Relaxed structures: K2AlH5

In K2AlH5, every Al atom was replaced by Sc, Ga or In. Each began in the structure of K2AlH5, and the atoms and the lattice relaxed within its symmetry.

K2AlH5 (P4/mmm), relaxed in vdW-DF3-opt1 (Quantum ESPRESSO):
{"group": "P4/mmm", "cell": {"a": 5.752, "c": 3.605}, "sites": [["Al", "1a", 0, 0, 0], ["H", "1b", 0, 0, 0.5], ["H", "4j", 0.2147, 0.2147, 0], ["K", "2e", 0, 0.5, 0.5]]}

K2AlH5 (P4/mmm), relaxed in LDA (CP2K):
{"group": "P4/mmm", "cell": {"a": 5.574, "c": 3.516}, "sites": [["Al", "1a", 0, 0, 0], ["H", "1b", 0, 0, 0.5], ["H", "4j", 0.2164, 0.2164, 0], ["K", "2e", 0, 0.5, 0.5]]}

K2ScH5 (P4/mmm), unstable to distortion according to a learned potential, relaxed in PBEsol (our DFT code):
{"group": "P4/mmm", "cell": {"a": 6.277, "c": 3.866}, "sites": [["H", "1b", 0, 0, 0.5], ["H", "4j", 0.2217, 0.2217, 0], ["K", "2e", 0, 0.5, 0.5], ["Sc", "1a", 0, 0, 0]]}

K2ScH5 (P4/mmm), unstable to distortion according to a learned potential, relaxed in vdW-DF3-opt1 (Quantum ESPRESSO):
{"group": "P4/mmm", "cell": {"a": 6.224, "c": 3.856}, "sites": [["H", "1b", 0, 0, 0.5], ["H", "4j", 0.2237, 0.2237, 0], ["K", "2e", 0, 0.5, 0.5], ["Sc", "1a", 0, 0, 0]]}

K2ScH5 (P4/mmm), unstable to distortion according to a learned potential, relaxed in LDA (CP2K):
{"group": "P4/mmm", "cell": {"a": 6.072, "c": 3.799}, "sites": [["H", "1b", 0, 0, 0.5], ["H", "4j", 0.225, 0.225, 0], ["K", "2e", 0, 0.5, 0.5], ["Sc", "1a", 0, 0, 0]]}

K2GaH5 (P4/mmm), relaxed in r2SCAN (our DFT code):
{"group": "P4/mmm", "cell": {"a": 5.783, "c": 3.655}, "sites": [["Ga", "1a", 0, 0, 0], ["H", "1b", 0, 0, 0.5], ["H", "4j", 0.2125, 0.2125, 0], ["K", "2e", 0, 0.5, 0.5]]}

K2GaH5 (P4/mmm), relaxed in PBEsol (our DFT code):
{"group": "P4/mmm", "cell": {"a": 5.717, "c": 3.644}, "sites": [["Ga", "1a", 0, 0, 0], ["H", "1b", 0, 0, 0.5], ["H", "4j", 0.2159, 0.2159, 0], ["K", "2e", 0, 0.5, 0.5]]}

K2GaH5 (P4/mmm), relaxed in vdW-DF3-opt1 (Quantum ESPRESSO):
{"group": "P4/mmm", "cell": {"a": 5.687, "c": 3.635}, "sites": [["Ga", "1a", 0, 0, 0], ["H", "1b", 0, 0, 0.5], ["H", "4j", 0.2172, 0.2172, 0], ["K", "2e", 0, 0.5, 0.5]]}

K2GaH5 (P4/mmm), relaxed in LDA (CP2K):
{"group": "P4/mmm", "cell": {"a": 5.553, "c": 3.574}, "sites": [["Ga", "1a", 0, 0, 0], ["H", "1b", 0, 0, 0.5], ["H", "4j", 0.2196, 0.2196, 0], ["K", "2e", 0, 0.5, 0.5]]}

K2InH5 (P4/mmm), relaxed in r2SCAN (our DFT code):
{"group": "P4/mmm", "cell": {"a": 6.031, "c": 3.908}, "sites": [["H", "1b", 0, 0, 0.5], ["H", "4j", 0.2258, 0.2258, 0], ["In", "1a", 0, 0, 0], ["K", "2e", 0, 0.5, 0.5]]}

K2InH5 (P4/mmm), relaxed in r2SCAN+D3(BJ) (our DFT code):
{"group": "P4/mmm", "cell": {"a": 5.957, "c": 3.891}, "sites": [["H", "1b", 0, 0, 0.5], ["H", "4j", 0.2281, 0.2281, 0], ["In", "1a", 0, 0, 0], ["K", "2e", 0, 0.5, 0.5]]}

K2ScH5 (P4/mmm), held on the lattice of K2AlH5, relaxed in r2SCAN (our DFT code):
{"group": "P4/mmm", "cell": {"a": 5.838, "c": 3.616}, "sites": [["H", "1b", 0, 0, 0.5], ["H", "4j", 0.2354, 0.2354, 0], ["K", "2e", 0, 0.5, 0.5], ["Sc", "1a", 0, 0, 0]]}

K2ScH5 (P4/mmm), held on the lattice of K2AlH5, relaxed in vdW-DF3-opt1 (Quantum ESPRESSO):
{"group": "P4/mmm", "cell": {"a": 5.752, "c": 3.606}, "sites": [["H", "1b", 0, 0, 0.5], ["H", "4j", 0.239, 0.239, 0], ["K", "2e", 0, 0.5, 0.5], ["Sc", "1a", 0, 0, 0]]}

K2ScH5 (P4/mmm), held on the lattice of K2AlH5, relaxed in LDA (CP2K):
{"group": "P4/mmm", "cell": {"a": 5.574, "c": 3.516}, "sites": [["H", "1b", 0, 0, 0.5], ["H", "4j", 0.2427, 0.2427, 0], ["K", "2e", 0, 0.5, 0.5], ["Sc", "1a", 0, 0, 0]]}
